Monoclinic Li4Cd2SiGeO8 from first principles

Li4Cd2SiGeO8 was built from Li2CdGeO4 (Pmn21) by replacing 50% of the Ge by Si in an ordered pattern.

Our DFT code relaxed the cell in PBEsol, with our DFT code's soft PAW datasets, plane waves to 420 eV, Gaussian smearing of 0.02 eV. That geometry also served for the hybrid HSE06@PBE (GPAW). A copy was also relaxed with the machine-learned potential MACE-MPA-0.

Computing times, on virtual CPUs of a shared Intel Xeon (Granite Rapids) server
Method | k-points | One run
PBEsol (our DFT code) | 4×4×5 | 2.6 min on 1 CPU
r2SCAN+D3(BJ) (VASP) | 4×4×5 | not given
HSE06@PBE (GPAW) | 2×3×3 | not given
MACE-MPA-0 | n/a | 1.1 s on 1 CPU
One run is the wall time to compute the 16-atom cell from scratch, at fixed geometry with those k-points, plus any analysis of its bands, orbitals and charges, which differs between methods.

The HSE06@PBE k-mesh misses a band edge, which was reached by a step of 0.15 eV along the PBEsol bands.

data_Li4Cd2SiGeO8
_symmetry_space_group_name_H-M 'Pm'
_symmetry_Int_Tables_number 6
_cell_length_a 5.101
_cell_length_b 6.534
_cell_length_c 5.421
_cell_angle_alpha 90
_cell_angle_beta 90.17
_cell_angle_gamma 90
loop_
_atom_site_label
_atom_site_fract_x
_atom_site_fract_y
_atom_site_fract_z
Li1 0.9877 0.2446 0.671
Li2 0.4883 0.2436 0.332
O1 0.5614 0 0.1131
O2 0.1612 0 0.7951
O3 0.0592 0.5 0.8663
O4 0.6346 0.5 0.2074
O5 0.1098 0.2831 0.3376
O6 0.6051 0.2022 0.6749
Si1 0.4831 0 0.816
Ge1 0.9806 0.5 0.1859
Cd1 0.4921 0.5 0.8181
Cd2 0.9897 0 0.1671

Property | Method and value
Band gap (eV) | PBEsol gives 2.65, HSE06@PBE gives 4.31
Formation energy (eV/atom) | PBEsol gives −2.021, MACE-MPA-0 gives −2.114
Volume per atom (Å³) | PBEsol gives 11.29, MACE-MPA-0 gives 11.97
Bulk modulus (GPa) | PBEsol gives 83, MACE-MPA-0 gives 80

In PBEsol the gap is indirect; the valence edge is mainly O p.

At 0 K, PBEsol finds no imaginary vibration at the zone centre.